Relaxed structures: Ir2PtPdSi4

Biaxial strain was applied to Ir2PtPdSi4 in the (001) plane. Positive strain is tensile. Indices refer to the conventional cell of the ordered crystal (Pm). The atoms and the rest of the lattice relaxed, so that the only stress is the imposed one.

Ir2PtPdSi4 (Pm), relaxed in r2SCAN (VASP):
{"group": "Pm", "cell": {"a": 5.466, "b": 3.525, "c": 6.068, "beta": 90.16}, "sites": [["Ir", "1b", 0.5003, 0.5, 0.2989], ["Ir", "1b", 0, 0.5, 0.2008], ["Pd", "1a", 0.4956, 0, 0.6966], ["Pt", "1a", 0.9958, 0, 0.8017], ["Si", "1a", 0.1809, 0, 0.4135], ["Si", "1a", 0.6834, 0, 0.0884], ["Si", "1b", 0.3189, 0.5, 0.9302], ["Si", "1b", 0.8252, 0.5, 0.5697]]}

Ir2PtPdSi4 (Pm), relaxed in LAK (VASP):
{"group": "Pm", "cell": {"a": 5.511, "b": 3.531, "c": 6.126, "beta": 90.23}, "sites": [["Ir", "1b", 0.0025, 0.5, 0.203], ["Ir", "1b", 0.5035, 0.5, 0.2968], ["Pd", "1a", 0.4925, 0, 0.6982], ["Pt", "1a", 0.9928, 0, 0.7994], ["Si", "1a", 0.1787, 0, 0.4139], ["Si", "1a", 0.6825, 0, 0.0878], ["Si", "1b", 0.319, 0.5, 0.9346], ["Si", "1b", 0.8285, 0.5, 0.5664]]}

Ir2PtPdSi4 (Pm), -1.6% biaxial strain in the (001) plane, relaxed in r2SCAN (VASP):
{"group": "Pm", "cell": {"a": 5.379, "b": 3.47, "c": 6.15, "beta": 90.14}, "sites": [["Ir", "1b", 0.4984, 0.5, 0.3001], ["Ir", "1b", 0.9982, 0.5, 0.2003], ["Pd", "1a", 0.4972, 0, 0.6976], ["Pt", "1a", 0.9973, 0, 0.8007], ["Si", "1a", 0.1814, 0, 0.4156], ["Si", "1a", 0.6827, 0, 0.0855], ["Si", "1b", 0.3198, 0.5, 0.9331], ["Si", "1b", 0.825, 0.5, 0.567]]}

Ir2PtPdSi4 (Pm), -1.6% biaxial strain in the (001) plane, relaxed in PBEsol (GPAW):
{"group": "Pm", "cell": {"a": 5.354, "b": 3.462, "c": 6.132, "beta": 90.1}, "sites": [["Ir", "1b", 0.4961, 0.5, 0.3017], ["Ir", "1b", 0.9962, 0.5, 0.1988], ["Pd", "1a", 0.4998, 0, 0.6956], ["Pt", "1a", 0.9997, 0, 0.8027], ["Si", "1a", 0.1813, 0, 0.4152], ["Si", "1a", 0.682, 0, 0.0861], ["Si", "1b", 0.3208, 0.5, 0.9316], ["Si", "1b", 0.8241, 0.5, 0.5683]]}

Ir2PtPdSi4 (Pm), -0.8% biaxial strain in the (001) plane, relaxed in r2SCAN (VASP):
{"group": "Pm", "cell": {"a": 5.422, "b": 3.498, "c": 6.108, "beta": 90.15}, "sites": [["Ir", "1b", 0.4993, 0.5, 0.2995], ["Ir", "1b", 0.999, 0.5, 0.2006], ["Pd", "1a", 0.4964, 0, 0.6972], ["Pt", "1a", 0.9966, 0, 0.8012], ["Si", "1a", 0.1812, 0, 0.4145], ["Si", "1a", 0.683, 0, 0.087], ["Si", "1b", 0.3193, 0.5, 0.9317], ["Si", "1b", 0.8251, 0.5, 0.5684]]}

Ir2PtPdSi4 (Pm), -0.8% biaxial strain in the (001) plane, relaxed in PBEsol (GPAW):
{"group": "Pm", "cell": {"a": 5.398, "b": 3.49, "c": 6.087, "beta": 90.11}, "sites": [["Ir", "1b", 0.4967, 0.5, 0.3014], ["Ir", "1b", 0.9967, 0.5, 0.1989], ["Pd", "1a", 0.4994, 0, 0.6952], ["Pt", "1a", 0.9993, 0, 0.8032], ["Si", "1a", 0.1811, 0, 0.4139], ["Si", "1a", 0.6823, 0, 0.0877], ["Si", "1b", 0.3204, 0.5, 0.93], ["Si", "1b", 0.8241, 0.5, 0.5698]]}

Ir2PtPdSi4 (Pm), +0.8% biaxial strain in the (001) plane, relaxed in r2SCAN (VASP):
{"group": "Pm", "cell": {"a": 5.51, "b": 3.554, "c": 6.027, "beta": 90.17}, "sites": [["Ir", "1b", 0.0011, 0.5, 0.2012], ["Ir", "1b", 0.5015, 0.5, 0.2981], ["Pd", "1a", 0.4946, 0, 0.6959], ["Pt", "1a", 0.995, 0, 0.8024], ["Si", "1a", 0.1804, 0, 0.4126], ["Si", "1a", 0.6837, 0, 0.0899], ["Si", "1b", 0.3184, 0.5, 0.9287], ["Si", "1b", 0.8253, 0.5, 0.5712]]}

Ir2PtPdSi4 (Pm), +0.8% biaxial strain in the (001) plane, relaxed in PBEsol (GPAW):
{"group": "Pm", "cell": {"a": 5.485, "b": 3.546, "c": 6.0, "beta": 90.13}, "sites": [["Ir", "1b", 0.4982, 0.5, 0.3004], ["Ir", "1b", 0.9982, 0.5, 0.1993], ["Pd", "1a", 0.4983, 0, 0.6942], ["Pt", "1a", 0.9982, 0, 0.8043], ["Si", "1a", 0.1807, 0, 0.4116], ["Si", "1a", 0.6829, 0, 0.0907], ["Si", "1b", 0.3194, 0.5, 0.9268], ["Si", "1b", 0.8241, 0.5, 0.5728]]}

Ir2PtPdSi4 (Pm), +1.6% biaxial strain in the (001) plane, relaxed in r2SCAN (VASP):
{"group": "Pm", "cell": {"a": 5.554, "b": 3.583, "c": 5.988, "beta": 90.19}, "sites": [["Ir", "1b", 0.0024, 0.5, 0.2017], ["Ir", "1b", 0.5029, 0.5, 0.2973], ["Pd", "1a", 0.4936, 0, 0.6952], ["Pt", "1a", 0.994, 0, 0.8031], ["Si", "1a", 0.1798, 0, 0.4118], ["Si", "1a", 0.684, 0, 0.0913], ["Si", "1b", 0.3179, 0.5, 0.9271], ["Si", "1b", 0.8253, 0.5, 0.5726]]}

Ir2PtPdSi4 (Pm), +1.6% biaxial strain in the (001) plane, relaxed in PBEsol (GPAW):
{"group": "Pm", "cell": {"a": 5.528, "b": 3.574, "c": 5.958, "beta": 90.14}, "sites": [["Ir", "1b", 0.4992, 0.5, 0.2997], ["Ir", "1b", 0.9992, 0.5, 0.1996], ["Pd", "1a", 0.4976, 0, 0.6935], ["Pt", "1a", 0.9976, 0, 0.805], ["Si", "1a", 0.1804, 0, 0.4106], ["Si", "1a", 0.6832, 0, 0.0922], ["Si", "1b", 0.3188, 0.5, 0.9251], ["Si", "1b", 0.8241, 0.5, 0.5744]]}

Ir2PtPdSi4 (Pm), +1.6% biaxial strain in the (001) plane, relaxed in LAK (VASP):
{"group": "Pm", "cell": {"a": 5.599, "b": 3.588, "c": 6.055, "beta": 90.26}, "sites": [["Ir", "1b", 0.0059, 0.5, 0.204], ["Ir", "1b", 0.5072, 0.5, 0.2947], ["Pd", "1a", 0.4897, 0, 0.6967], ["Pt", "1a", 0.9903, 0, 0.8006], ["Si", "1a", 0.1766, 0, 0.4128], ["Si", "1a", 0.6831, 0, 0.0903], ["Si", "1b", 0.3183, 0.5, 0.9319], ["Si", "1b", 0.8289, 0.5, 0.569]]}

Ir2PtPdSi4 (Pm), +1.6% biaxial strain in the (001) plane, other dimensions held, relaxed in r2SCAN (VASP):
{"group": "Pm", "cell": {"a": 5.554, "b": 3.583, "c": 6.067, "beta": 90.16}, "sites": [["Ir", "1b", 0.0034, 0.5, 0.203], ["Ir", "1b", 0.504, 0.5, 0.2961], ["Pd", "1a", 0.492, 0, 0.6959], ["Pt", "1a", 0.9926, 0, 0.8022], ["Si", "1a", 0.1812, 0, 0.412], ["Si", "1a", 0.6854, 0, 0.0908], ["Si", "1b", 0.3169, 0.5, 0.9289], ["Si", "1b", 0.8246, 0.5, 0.5712]]}

Ir2PtPdSi4 (Pm), +1.6% biaxial strain in the (001) plane, other dimensions held, relaxed in PBEsol (GPAW):
{"group": "Pm", "cell": {"a": 5.528, "b": 3.574, "c": 6.043, "beta": 90.12}, "sites": [["Ir", "1b", 0.0002, 0.5, 0.2009], ["Ir", "1b", 0.5004, 0.5, 0.2985], ["Pd", "1a", 0.4959, 0, 0.6943], ["Pt", "1a", 0.9959, 0, 0.8039], ["Si", "1a", 0.1818, 0, 0.411], ["Si", "1a", 0.6847, 0, 0.0916], ["Si", "1b", 0.3177, 0.5, 0.927], ["Si", "1b", 0.8233, 0.5, 0.5727]]}
